Magnetic moments of K4NiAu6Ge2 (R-3m)

The starting structure is that of K4Au7Ge2 (R-3m), with the Au on one of its sites replaced by Ni.

Method
VASP relaxed the atoms and the lattice in PBE, with PBE PAW potentials (K_sv, Ni_pv, Ge_d, Au), a 520 eV cutoff, Gaussian smearing of 0.1 eV and 5×5×5 k-points along the computed cell's own vectors. The spins are collinear and spin–orbit coupling is left out, so no moment has an orbital part. An atom's moment is the part within a sphere round it, so the atoms' moments needn't add up to the cell's.

Computing times, on virtual CPUs of a shared Intel Xeon server
Method | k-points | Work | Runs | Total CPU time
PBE (VASP) | 5×5×5 | 1 cell of 13 atoms, relaxed | 6 | 25 h
A total includes any relaxation, mostly from another method's geometry, and further runs for band edges, spin states, other properties or references, whose cells and meshes can differ.

The PBE formation energy is against the pure elements, each relaxed by the same method, and has no fitted corrections. In a test on known compounds, such values lay typically 0.05 eV per atom from measured enthalpies, and over 0.18 in one case of ten. It doesn't show whether the crystal is stable against other compounds.

Results
Property | Method and value
Net spin moment of the 13-atom cell | PBE gives 0.00 μB
Formation energy | PBE gives −0.294 eV/atom
Volume | PBE gives 26.37 Å³ per atom

In PBE the state given has no atom with a moment of 0.1 μB or more, and no gap or one of under 0.1 eV. Its spins started with sizes of 1.5 μB on Ni. The crystal was first relaxed from a start with parallel spins, and two other patterns of signs were then tried at that geometry. Both ended with much the same moments as the first. An order that wasn't tried may lie lower. The relaxation kept the symmetry of the atoms and their starting spins. Any distortions of under 0.02 Å were then averaged out.

Structure
The crystal is trigonal, R-3m (No. 166, hexagonal axes), with a = 6.644 Å, c = 26.896 Å. These and the sites are of the conventional cell, and the computed one has 13 atoms.

Element | Site | Position | Spin moment in PBE (μB)
K | 6c | 0, 0, 0.3158 | 0.00
K | 6c | 0, 0, 0.1885 | 0.00
Ni | 3a | 0, 0, 0 | 0.00
Ge | 6c | 0, 0, 0.4513 | 0.00
Au | 18h | 0.1403, 0.2805, 0.0764 | 0.00